Relaxed structures: Ge6O

Hydrostatic pressure was applied to Ge6O. The atoms and the lattice relaxed at each pressure.

Ge6O (P-31m), unstable to distortion according to a learned potential, relaxed in PBEsol (VASP):
{"group": "P-31m", "cell": {"a": 5.433, "c": 4.654}, "sites": [["Ge", "6k", 0, 0.3662, 0.25], ["O", "1a", 0, 0, 0]]}

Ge6O (P-31m), at 5 GPa, relaxed in PBEsol (VASP) (doubtful):
{"group": "P-31m", "cell": {"a": 5.264, "c": 4.682}, "sites": [["Ge", "6k", 0, 0.3702, 0.2505], ["O", "1a", 0, 0, 0]]}

Ge6O (P-31m), at 10 GPa, relaxed in PBEsol (VASP) (doubtful):
{"group": "P-31m", "cell": {"a": 5.183, "c": 4.618}, "sites": [["Ge", "6k", 0, 0.3711, 0.2518], ["O", "1a", 0, 0, 0]]}

Ge6O (P-31m), at 20 GPa, relaxed in PBEsol (VASP):
{"group": "P-31m", "cell": {"a": 5.053, "c": 4.523}, "sites": [["Ge", "6k", 0, 0.3725, 0.2533], ["O", "1a", 0, 0, 0]]}
